Relaxed structures: Ca5Cu2In

One point defect at a time was put into Ca5Cu2In: In-on-Ca antisite (14-fold site); Ca vacancy (9-fold site); In vacancy. The perfect cell has 32 atoms. Its lattice was held, and the atoms relaxed.

Ca5Cu2In (Fmmm), relaxed in r2SCAN:
{"group": "Fmmm", "cell": {"a": 11.176, "b": 11.176, "c": 14.723}, "sites": [["Ca", "8e", 0.25, 0.25, 0], ["Ca", "16m", 0, 0.1729, 0.1397], ["Ca", "16n", 0.1727, 0, 0.3602], ["Cu", "8g", 0.1084, 0, 0], ["Cu", "8h", 0, 0.1086, 0.5], ["In", "8f", 0.25, 0.25, 0.25]]}

A neutral In-on-Ca antisite (14-fold site) in Ca5Cu2In (Fmmm), 32-atom cell, relaxed in r2SCAN:
{"group": "C2/m", "cell": {"a": 11.176, "b": 14.723, "c": 11.176, "beta": 90.0}, "sites": [["Ca", "2b", 0, 0.5, 0], ["Ca", "2c", 0, 0, 0.5], ["Ca", "2d", 0, 0.5, 0.5], ["Ca", "8j", 0.0705, 0.1356, 0.7624], ["Ca", "8j", 0.079, 0.3618, 0.2521], ["Ca", "8j", 0.2361, 0.1344, 0.0697], ["Ca", "8j", 0.2494, 0.3604, 0.5801], ["Cu", "4i", 0.1388, 0, 0.2461], ["Cu", "4i", 0.1425, 0.5, 0.749], ["Cu", "4i", 0.2447, 0, 0.8601], ["Cu", "4i", 0.2483, 0, 0.6417], ["In", "2a", 0, 0, 0], ["In", "4g", 0, 0.2642, 0], ["In", "4h", 0, 0.2466, 0.5]]}

A neutral In-on-Ca antisite (14-fold site) in Ca5Cu2In (Fmmm), 32-atom cell, relaxed in PBEsol:
{"group": "C2/m", "cell": {"a": 11.049, "b": 14.491, "c": 11.049, "beta": 90.0}, "sites": [["Ca", "2b", 0, 0.5, 0], ["Ca", "2c", 0, 0, 0.5], ["Ca", "2d", 0, 0.5, 0.5], ["Ca", "8j", 0.072, 0.1358, 0.7621], ["Ca", "8j", 0.0805, 0.3619, 0.2523], ["Ca", "8j", 0.2365, 0.1345, 0.0712], ["Ca", "8j", 0.249, 0.3605, 0.5816], ["Cu", "4i", 0.1369, 0, 0.2458], ["Cu", "4i", 0.1401, 0.5, 0.7496], ["Cu", "4i", 0.2446, 0, 0.862], ["Cu", "4i", 0.2481, 0, 0.6392], ["In", "2a", 0, 0, 0], ["In", "4g", 0, 0.2635, 0], ["In", "4h", 0, 0.2461, 0.5]]}

A neutral Ca vacancy (9-fold site) in Ca5Cu2In (Fmmm), 32-atom cell, relaxed in r2SCAN:
31
Lattice="-3.9512 3.9512 7.3613 3.9512 -3.9512 7.3613 7.9025 7.9025 0" pbc="T T T"
Ca 2.581 1.322 2.07
Ca 5.351 6.585 2.083
In 0.005 0.03 3.695
In 3.983 3.937 3.656
Ca 5.31 1.358 5.183
Ca 2.576 -1.375 5.267
Ca 6.498 5.306 5.317
Ca 2.486 6.437 5.268
Ca 5.303 9.254 5.297
Ca 1.429 2.596 5.354
Cu 4.762 -0.902 7.249
Cu 3.049 0.811 7.249
Cu 7.145 3.194 7.284
Cu 4.804 7.023 7.335
Cu 3.072 8.755 7.335
Ca 3.945 -3.931 7.35
Ca 0.02 -0.007 7.35
Cu -0.871 3.08 7.358
Cu 0.842 4.793 7.384
Cu 8.837 4.886 7.385
Ca 7.624 0.167 7.586
Ca 4.119 3.673 7.586
Ca 2.562 6.514 9.309
Ca 1.322 2.581 9.431
Ca 6.585 5.351 9.444
Ca 5.295 9.246 9.395
Ca 2.728 -1.223 9.455
In 3.937 3.983 11.017
In 0.03 0.005 11.057
Ca 2.596 1.429 12.715
Ca 5.306 6.498 12.678

A neutral Ca vacancy (9-fold site) in Ca5Cu2In (Fmmm), 32-atom cell, relaxed in PBEsol:
31
Lattice="-3.9065 3.9065 7.2457 3.9065 -3.9065 7.2457 7.813 7.813 0" pbc="T T T"
Ca 2.561 1.299 2.034
Ca 5.276 6.518 2.044
In 0.002 0.026 3.633
In 3.927 3.895 3.605
Ca 5.235 1.329 5.118
Ca 2.559 -1.347 5.189
Ca 6.445 5.239 5.229
Ca 2.474 6.38 5.193
Ca 5.229 9.136 5.215
Ca 1.39 2.576 5.265
Cu 4.734 -0.9 7.148
Cu 3.006 0.828 7.148
Ca 3.9 -3.886 7.238
Ca 0.02 -0.007 7.238
Cu -0.88 3.027 7.242
Cu 7.036 3.13 7.171
Cu 4.761 6.919 7.221
Cu 3.013 8.668 7.221
Cu 0.851 4.757 7.273
Cu 8.745 4.839 7.264
Ca 7.576 0.141 7.44
Ca 4.048 3.669 7.44
Ca 2.544 6.451 9.179
Ca 5.224 9.13 9.245
Ca 2.72 -1.187 9.313
Ca 1.299 2.561 9.279
Ca 6.518 5.276 9.289
In 0.026 0.002 10.879
In 3.895 3.927 10.85
Ca 2.576 1.39 12.51
Ca 5.239 6.445 12.475

A neutral In vacancy in Ca5Cu2In (Fmmm), 32-atom cell, relaxed in r2SCAN:
{"group": "C222", "cell": {"a": 11.176, "b": 14.723, "c": 11.176}, "sites": [["Ca", "4g", 0, 0.2376, 0], ["Ca", "4h", 0, 0.2469, 0.5], ["Ca", "8l", 0.0763, 0.3867, 0.7503], ["Ca", "8l", 0.0813, 0.108, 0.7489], ["Ca", "8l", 0.2469, 0.3887, 0.0777], ["Ca", "8l", 0.2491, 0.3901, 0.4198], ["Cu", "4k", 0.25, 0.25, 0.6422], ["Cu", "4k", 0.25, 0.25, 0.8609], ["Cu", "8l", 0.1406, 0.2501, 0.2467], ["In", "2a", 0, 0, 0], ["In", "2c", 0, 0.5, 0.5], ["In", "2d", 0, 0, 0.5]]}

A neutral In vacancy in Ca5Cu2In (Fmmm), 32-atom cell, relaxed in PBEsol:
{"group": "C222", "cell": {"a": 11.049, "b": 14.491, "c": 11.049}, "sites": [["Ca", "4g", 0, 0.2383, 0], ["Ca", "4h", 0, 0.248, 0.5], ["Ca", "8l", 0.0777, 0.387, 0.751], ["Ca", "8l", 0.0822, 0.1086, 0.7489], ["Ca", "8l", 0.2465, 0.3886, 0.0789], ["Ca", "8l", 0.2493, 0.3899, 0.4188], ["Cu", "4k", 0.25, 0.25, 0.6397], ["Cu", "4k", 0.25, 0.25, 0.8632], ["Cu", "8l", 0.1382, 0.25, 0.247], ["In", "2a", 0, 0, 0], ["In", "2c", 0, 0.5, 0.5], ["In", "2d", 0, 0, 0.5]]}
